Pd5Au4Bi (P4/mmm)

The starting structure is a calculated one from the Alexandria database (agm003646034).

r2SCAN: meta-GGA DFT (our DFT code), gave the structure
HSE06: hybrid DFT (our DFT code), at the r2SCAN geometry
PBEsol: plane-wave DFT (our DFT code), relaxed for itself
SevenNet-l3i5: machine-learned potential, relaxed for itself

Computing times, on virtual CPUs of a shared Intel Xeon server
Method | k-points | One run
r2SCAN (our DFT code) | 9×9×2 | 1.9 min on 1 CPU
r2SCAN (VASP) | 9×9×2 | not given
PBEsol (our DFT code) | 9×9×2 | 76 s on 1 CPU
MS-B86bl (VASP) | 9×9×2 | not given
r2SCAN+SOC (our DFT code) | 9×9×2 | 1.8 min on 2 CPUs
HSE06 (our DFT code) | 9×9×2 | 53 s on 6 CPUs
HISS (our DFT code) | 9×9×2 | 60 s on 6 CPUs
SevenNet-l3i5 | n/a | under 1 s on 1 CPU
One run is the wall time to compute the 10-atom cell from scratch, at fixed geometry with those k-points, plus any analysis of its bands, orbitals and charges, which differs between methods.

HSE06 tends to make a metal's bands too wide and its moments too large, so a GGA is often nearer to measurement. The density of states is a broadened average over interpolated bands, and can be 20% or more from the value at the Fermi level itself.

The crystal is tetragonal (P4/mmm). Its primitive cell in POSCAR format:
Pd5Au4Bi
1.0
3.3882 0 0
0 3.3882 0
0 0 14.909
Pd Au Bi
5 4 1
Direct
0 0 0
0 0 0.1946
0 0 0.8054
0 0 0.3919
0 0 0.6081
0.5 0.5 0.0966
0.5 0.5 0.9034
0.5 0.5 0.2897
0.5 0.5 0.7103
0.5 0.5 0.5

Method | Formation energy (eV/atom) | Volume per atom (Å³) | Density of states at E_F (states/eV per atom) | Highest phonon at Γ (cm⁻¹)
r2SCAN | −0.121 | 17.12 | 0.39 | n/a
HSE06 | n/a | n/a | 0.26 | n/a
PBEsol | −0.110 | 16.63 | 0.45 | 172
SevenNet-l3i5 | −0.101 | 17.87 | n/a | 150

It has no band gap in r2SCAN. It has none in HSE06 or HISS either.

At 0 K, PBEsol finds almost no stiffness against one strain.